Relaxed structures: CdGe2O5

Films of CdGe2O5 were cut with (010) or (100) faces. Each has the bulk's composition, and bare surfaces. The in-plane lattice was held at the bulk's, and all atoms relaxed.

CdGe2O5 (P-1), relaxed in HSE06:
{"group": "P-1", "cell": {"a": 5.367, "b": 5.531, "c": 6.959, "alpha": 105.44, "beta": 102.86, "gamma": 106.23}, "sites": [["Cd", "2i", 0.3329, 0.6889, 0.2383], ["Ge", "1a", 0, 0, 0], ["Ge", "1b", 0, 0, 0.5], ["Ge", "2i", 0.3147, 0.6804, 0.752], ["O", "2i", 0.0702, 0.6785, 0.8831], ["O", "2i", 0.0859, 0.9479, 0.2535], ["O", "2i", 0.2772, 0.3531, 0.607], ["O", "2i", 0.2865, 0.8686, 0.588], ["O", "2i", 0.3712, 0.2184, 0.0532]]}

CdGe2O5 (P-1), relaxed in r2SCAN+D3(BJ)-ATM:
{"group": "P-1", "cell": {"a": 5.327, "b": 5.531, "c": 6.902, "alpha": 105.41, "beta": 101.72, "gamma": 107.14}, "sites": [["Cd", "2i", 0.3403, 0.69, 0.2307], ["Ge", "1a", 0, 0, 0], ["Ge", "1b", 0, 0, 0.5], ["Ge", "2i", 0.3131, 0.68, 0.7482], ["O", "2i", 0.0614, 0.6755, 0.8784], ["O", "2i", 0.0851, 0.9436, 0.2507], ["O", "2i", 0.2774, 0.355, 0.5993], ["O", "2i", 0.291, 0.8738, 0.5871], ["O", "2i", 0.3789, 0.2192, 0.0485]]}

The (010) surface of CdGe2O5 (P-1), 9.9 Å film, relaxed in HSE06:
32
Lattice="6.9597 -0.0696 0 -1.1447 5.2448 0 0 0 21.5063" pbc="T T F"
O 5.065 3.348 5.995
O 1.774 1.338 6.329
Cd 6.682 0.062 6.375
O 1.183 3.901 6.766
Ge 2.867 0.236 7.133
O 4.509 0.738 7.086
Ge 4.975 2.527 7.504
O -0.307 1.828 7.769
Ge 1.429 2.454 7.794
O 3.25 2.804 8.181
O 2.015 0.547 8.732
O 5.447 3.907 8.768
O 1.13 3.173 9.568
Ge -0.056 4.513 9.588
Cd 3.487 4.054 9.983
O 4.774 0.886 10.347
O -0.376 5.054 11.159
Cd 0.912 1.886 11.524
Ge 4.455 1.428 11.918
O 3.268 2.767 11.938
O 5.911 1.964 12.739
O 3.528 0.149 12.774
O 1.148 3.136 13.325
Ge 2.97 3.486 13.712
O 4.706 4.112 13.737
Ge -0.576 3.413 14.002
Ge 2.676 0.46 14.373
O -0.111 5.203 14.42
O 3.215 2.039 14.741
Cd 5.82 0.564 15.131
O 2.625 4.603 15.177
O 6.293 2.523 15.511

The (010) surface of CdGe2O5 (P-1), 9.9 Å film, relaxed in PBEsol:
32
Lattice="6.94 0.0005 0 -1.0887 5.2222 0 0 0 21.5063" pbc="T T F"
O 5.098 3.247 6.024
O 1.774 1.249 6.367
Cd 5.635 5.183 6.488
O 1.122 3.795 6.833
O 4.526 0.633 7.14
Ge 2.871 0.131 7.176
Ge 4.984 2.448 7.559
O -0.293 1.665 7.892
Ge 1.437 2.342 7.878
O 3.261 2.785 8.214
O 2.056 0.512 8.817
O 5.457 3.918 8.781
O 1.164 3.111 9.642
Ge -0.038 4.456 9.645
Cd 3.478 4.124 9.947
O 4.817 0.972 10.28
O -0.371 5 11.226
Cd 0.968 1.848 11.559
Ge 4.484 1.516 11.861
O 3.282 2.861 11.864
O 3.478 0.238 12.689
O 5.929 2.055 12.725
O 1.185 3.187 13.292
Ge 3.009 3.63 13.628
O 4.739 4.307 13.614
Ge -0.538 3.524 13.947
Ge 2.663 0.619 14.33
O 1.009 0.117 14.366
O 3.324 2.177 14.673
Cd 5.751 0.79 15.019
O 2.672 4.723 15.139
O 6.289 2.725 15.482

The (010) surface of CdGe2O5 (P-1), 9.9 Å film, relaxed in r2SCAN:
32
Lattice="6.9248 -0.02 0 -1.1017 5.2327 0 0 0 21.5063" pbc="T T F"
O 5.057 3.218 6.05
O 1.767 1.243 6.392
Cd 5.573 5.177 6.475
O 1.128 3.798 6.84
Ge 2.849 0.126 7.193
O 4.498 0.615 7.182
Ge 4.959 2.428 7.58
O -0.298 1.685 7.881
Ge 1.424 2.349 7.873
O 3.239 2.756 8.228
O 2.036 0.475 8.824
O 5.439 3.898 8.777
O 1.14 3.1 9.634
Ge -0.053 4.437 9.651
Cd 3.46 4.142 9.944
O 4.817 0.992 10.284
O -0.398 4.975 11.223
Cd 0.959 1.825 11.562
Ge 4.472 1.531 11.855
O 3.279 2.867 11.872
O 3.485 0.26 12.683
O 5.905 2.05 12.73
O 1.18 3.211 13.278
Ge 2.995 3.618 13.633
O 4.717 4.282 13.625
Ge -0.54 3.539 13.926
O 1.023 0.119 14.324
Ge 2.672 0.609 14.313
O 3.291 2.169 14.666
Cd 5.771 0.771 15.031
O 2.652 4.724 15.114
O 6.287 2.73 15.456

The (010) surface of CdGe2O5 (P-1), 9.9 Å film, relaxed in r2SCAN+D3(BJ)-ATM:
32
Lattice="6.9021 0.0015 0 -1.0819 5.2156 0 0 0 21.5063" pbc="T T F"
O 5.049 3.165 6.081
O 1.763 1.205 6.416
Cd 5.578 5.125 6.501
O 1.113 3.749 6.87
Ge 2.84 0.084 7.214
O 4.488 0.57 7.224
Ge 4.948 2.388 7.618
O -0.292 1.626 7.922
Ge 1.422 2.302 7.906
O 3.229 2.729 8.25
O 5.429 3.877 8.793
O 2.039 0.443 8.853
O 1.141 3.062 9.658
Ge -0.049 4.396 9.675
Cd 3.445 4.165 9.928
O 4.82 1.026 10.264
O -0.397 4.939 11.243
Cd 0.977 1.801 11.578
Ge 4.472 1.569 11.831
O 3.282 2.903 11.848
O 3.466 0.307 12.654
O 5.896 2.09 12.713
O 1.193 3.236 13.257
Ge 3.001 3.663 13.6
O 4.714 4.339 13.584
Ge -0.525 3.577 13.888
O 1.017 0.18 14.282
Ge 2.665 0.666 14.292
O 3.31 2.217 14.636
Cd 5.747 0.842 15.005
O 2.66 4.76 15.09
O 6.276 2.802 15.425

The (100) surface of CdGe2O5 (P-1), 9.7 Å film, relaxed in HSE06:
32
Lattice="5.5299 -0.005 0 -1.8473 6.7099 0 0 0 21.5254" pbc="T T F"
O 3.109 1.848 6.066
O 0.031 4.916 6.409
Cd -0.573 2.611 6.463
O 2.766 5.013 6.731
O 0.667 0.731 7.121
Ge -1.285 5.724 7.231
Ge 2.271 1.581 7.543
O 1.126 3.055 7.739
Ge 1.319 4.872 7.742
O 1.09 6.647 8.217
O -0.939 4.992 8.834
O 3.397 2.301 8.875
O 1.965 4.712 9.602
Ge 3.529 3.854 9.691
Cd 4.079 0.45 10.058
O 0.564 1.076 10.275
O 4.149 3.634 11.251
Cd 0.634 4.26 11.467
Ge 1.184 0.857 11.835
O 2.747 -0.002 11.924
O 1.316 2.41 12.65
O -1.726 6.434 12.692
O 1.775 4.774 13.309
O 3.587 1.656 13.786
Ge 1.547 6.549 13.783
Ge 2.442 3.129 13.982
Ge -1.38 5.702 14.294
O 4.046 3.979 14.404
O 0.1 6.407 14.794
Cd -0.245 2.104 15.062
O 2.835 6.504 15.117
O 1.604 2.863 15.459

The (100) surface of CdGe2O5 (P-1), 9.7 Å film, relaxed in PBEsol:
32
Lattice="5.5586 0.0008 0 -1.8497 6.6889 0 0 0 21.5254" pbc="T T F"
O 3.032 1.838 6.105
O -0.021 4.86 6.467
Cd -0.698 2.582 6.628
O 2.737 4.909 6.809
O 0.587 0.707 7.149
Ge -1.35 5.67 7.301
Ge 2.201 1.56 7.598
Ge 1.267 4.83 7.822
O 1.032 3.007 7.872
O 1.065 6.621 8.277
O 3.42 2.297 8.887
O -0.957 5.003 8.944
O 1.951 4.706 9.683
Ge 3.522 3.831 9.767
Cd 4.15 0.449 10.051
O 0.593 1.139 10.193
O 4.149 3.564 11.333
Cd 0.592 4.253 11.474
Ge 1.22 0.871 11.759
O 0.941 6.685 11.843
O 1.322 2.405 12.639
O -1.709 6.388 12.581
O 1.828 4.771 13.249
O 3.71 1.695 13.653
Ge 1.626 6.561 13.703
Ge 2.541 3.142 13.927
Ge -1.317 5.72 14.225
O 4.155 3.995 14.377
O 0.155 6.482 14.717
Cd -0.119 2.12 14.898
O 2.914 6.531 15.059
O 1.71 2.864 15.421

The (100) surface of CdGe2O5 (P-1), 9.7 Å film, relaxed in r2SCAN:
32
Lattice="5.5368 0.0024 0 -1.8406 6.6757 0 0 0 21.5254" pbc="T T F"
O 2.982 1.804 6.111
O -0.042 4.852 6.486
Cd -0.707 2.564 6.581
O 2.711 4.901 6.812
O 0.556 0.694 7.192
Ge -1.364 5.652 7.309
Ge 2.171 1.546 7.61
Ge 1.251 4.812 7.819
O 1.023 3.001 7.854
O 1.047 6.595 8.273
O 3.397 2.295 8.864
O -1.003 4.991 8.949
O 1.919 4.675 9.672
Ge 3.479 3.808 9.761
Cd 4.159 0.451 10.034
O 0.627 1.166 10.207
O 4.098 3.529 11.318
Cd 0.565 4.243 11.491
Ge 1.246 0.887 11.764
O 2.806 0.019 11.853
O -1.65 6.377 12.576
O 1.328 2.4 12.661
O 1.837 4.775 13.253
O 3.702 1.693 13.672
Ge 1.634 6.558 13.706
Ge 2.554 3.149 13.916
Ge -1.288 5.716 14.217
O 4.169 4.001 14.333
O 0.174 6.469 14.713
Cd -0.105 2.128 14.945
O 2.927 6.519 15.04
O 1.743 2.891 15.414

The (100) surface of CdGe2O5 (P-1), 9.7 Å film, relaxed in r2SCAN+D3(BJ)-ATM:
32
Lattice="5.5315 0.0028 0 -1.8384 6.6533 0 0 0 21.5254" pbc="T T F"
O 2.937 1.795 6.138
O -0.068 4.827 6.506
Cd 4.789 2.55 6.608
O 2.682 4.867 6.839
O 0.519 0.686 7.219
Ge -1.391 5.623 7.329
Ge 2.134 1.537 7.641
Ge 1.221 4.79 7.846
O 0.985 2.985 7.893
O 1.022 6.57 8.294
O 3.377 2.287 8.877
O -1.02 4.976 8.974
O 1.903 4.661 9.693
Ge 3.458 3.791 9.783
Cd 4.172 0.451 10.028
O 0.64 1.178 10.189
O 4.081 3.501 11.336
Cd 0.549 4.229 11.497
Ge 1.262 0.888 11.742
O 2.818 0.019 11.832
O 1.343 2.392 12.648
O -1.629 6.354 12.551
O 1.86 4.763 13.231
O 3.736 1.694 13.632
Ge 1.661 6.543 13.68
Ge 2.587 3.142 13.885
Ge -1.259 5.707 14.197
O 4.202 3.994 14.307
O 0.201 6.465 14.686
Cd -0.068 2.129 14.918
O 2.95 6.505 15.019
O 1.784 2.884 15.388
